Relaxed structures: K

In pure K, every K atom was replaced by Rb, Cd, Cs or Ba. Each began in the structure of K, and the atoms and the lattice relaxed within its symmetry.

Cd (Fm-3m), relaxed in PBEsol (GPAW):
{"group": "Fm-3m", "cell": {"a": 4.357}, "sites": [["Cd", "4a", 0, 0, 0]]}

Cs (Fm-3m), relaxed in PBEsol (GPAW):
{"group": "Fm-3m", "cell": {"a": 7.596}, "sites": [["Cs", "4a", 0, 0, 0]]}
